Crystal record: Sr3CdCrO6 (R-3c)

The starting structure is that of Sr3MgRhO6 (R-3c), with Rh replaced by Cr, and Mg replaced by Cd.

Method
VASP relaxed the atoms and the lattice in PBE+U, with PBE PAW potentials (O, Cr_pv, Sr_sv, Cd), a 520 eV cutoff, Gaussian smearing of 0.05 eV, U = 3.7 eV on Cr d and 4×4×4 k-points along the computed cell's own vectors. r2SCAN was run once at that geometry, with no U, from the same starting spins. Its potential for Cr has the 3p shell in the core. The spins are collinear and spin–orbit coupling is left out, so no moment has an orbital part. An atom's moment is the part within a sphere round it, so the atoms' moments needn't add up to the cell's. In a test, such moments on V to Ni lay typically 0.2 to 0.4 μB from measured ordered moments. In a test, a search of spin orders like the one below ended with antiparallel spins for three in four known antiferromagnets, and with parallel ones for seven in eight ferromagnets.

Computing times, on virtual CPUs of a shared Intel Xeon server
Method | k-points | Work | Runs | Total CPU time
PBE+U (VASP) | 4×4×4 | 1 cell of 22 atoms, relaxed | 4 | 63 min
r2SCAN (VASP) | 4×4×4 | 1 cell of 22 atoms, fixed geometry | 1 | 36 min
A total includes any relaxation, mostly from another method's geometry, and further runs for band edges, spin states, other properties or references, whose cells and meshes can differ.

The PBE+U formation energy is against the pure elements, each relaxed by the same method but with no U on Cr. It includes the fitted corrections of Wang et al. (2021) that the Materials Project uses: −0.687 eV for each O and −1.999 eV for each Cr. In a test on known compounds, such values lay typically 0.05 eV per atom from measured enthalpies, and over 0.18 in one case of ten. It doesn't show whether the crystal is stable against other compounds.

Structure
The crystal is trigonal (R-3c). Its 22-atom cell in POSCAR format:
Sr3CdCrO6
1.0
4.8679 2.8105 3.8364
-4.8679 2.8105 3.8364
0 -5.621 3.8364
O Cr Sr Cd
12 2 6 2
Direct
0.7759 0.4475 0.579
0.579 0.7759 0.4475
0.4475 0.579 0.7759
0.0525 0.7241 0.921
0.921 0.0525 0.7241
0.7241 0.921 0.0525
0.2241 0.5525 0.421
0.421 0.2241 0.5525
0.5525 0.421 0.2241
0.9475 0.2759 0.079
0.2759 0.079 0.9475
0.079 0.9475 0.2759
0 0 0
0.5 0.5 0.5
0.25 0.8886 0.6114
0.6114 0.25 0.8886
0.1114 0.3886 0.75
0.75 0.1114 0.3886
0.3886 0.75 0.1114
0.8886 0.6114 0.25
0.25 0.25 0.25
0.75 0.75 0.75

Spin moments in μB, in the same order of atoms:
PBE+U: 0.01 0.01 0.01 −0.01 −0.01 −0.01 0.01 0.01 0.01 −0.01 −0.01 −0.01 2.03 −2.03 0.00 0.00 0.00 0.00 0.00 0.00 0.00 0.00
r2SCAN: 0.03 0.03 0.03 −0.03 −0.03 −0.03 0.03 0.03 0.03 −0.03 −0.03 −0.03 2.13 −2.13 0.00 0.00 0.00 0.00 0.00 0.00 0.00 0.00

Results
Net spin moment of the 22-atom cell: PBE+U gives 0.00 μB, r2SCAN gives 0.00 μB
Formation energy: PBE+U gives −2.574 eV/atom
Volume: PBE+U gives 14.31 Å³ per atom

In PBE+U the state given has antiparallel spins that cancel, and a gap at the computed k-points. Its spins started with sizes of 4 μB on Cr. The crystal was first relaxed from a start with parallel spins, and one other pattern of signs was then tried at that geometry. That lay 2 meV per atom of Cr below the first state, so it was relaxed in its turn and is the one given. The first had parallel spins, with a net moment of 4.00 μB for this cell. So small a difference leaves the true order open. The relaxation kept the symmetry of the atoms and their starting spins. Any distortions of under 0.02 Å were then averaged out.